Relaxed structures: MnCoSb2As2

Shear strain was applied to MnCoSb2As2 between [010] and [001]. The strain is the decrease of the right angle between them, in hundredths of a radian. Indices refer to the conventional cell of the ordered crystal (Pm). Only the atoms relaxed in the strained cells.

MnCoSb2As2 (Pm), +1.8% shear strain between [010] and [001], spin-polarized, relaxed in PBE (VASP):
6
Lattice="-0.0001 -0.0132 5.4847 3.2696 0.0294 0 0.0566 6.2836 0" pbc="T T T"
Co 3.325 6.201 0.058
Sb 0.022 2.26 1.02
As 1.692 5.425 1.584
Mn 1.665 3.297 2.835
Sb 1.636 0.796 3.767
As 3.302 4.084 4.448

MnCoSb2As2 (Pm), +3.6% shear strain between [010] and [001], spin-polarized, relaxed in PBE (VASP):
6
Lattice="-0.0002 -0.0132 5.4847 3.2696 0.0589 0 0.1131 6.2836 0" pbc="T T T"
Co 3.379 6.23 0.058
Sb 0.044 2.26 1.019
As 1.749 5.44 1.584
Mn 1.695 3.312 2.835
Sb 1.636 0.811 3.767
As 3.335 4.113 4.448

MnCoSb2As2 (Pm), +5.4% shear strain between [010] and [001], spin-polarized, relaxed in PBE (VASP):
6
Lattice="-0.0004 -0.0132 5.4847 3.2696 0.0883 0 0.1697 6.2836 0" pbc="T T T"
Co 3.434 6.259 0.058
Sb 0.066 2.259 1.019
As 1.805 5.455 1.585
Mn 1.726 3.327 2.835
Sb 1.636 0.826 3.766
As 3.368 4.142 4.449
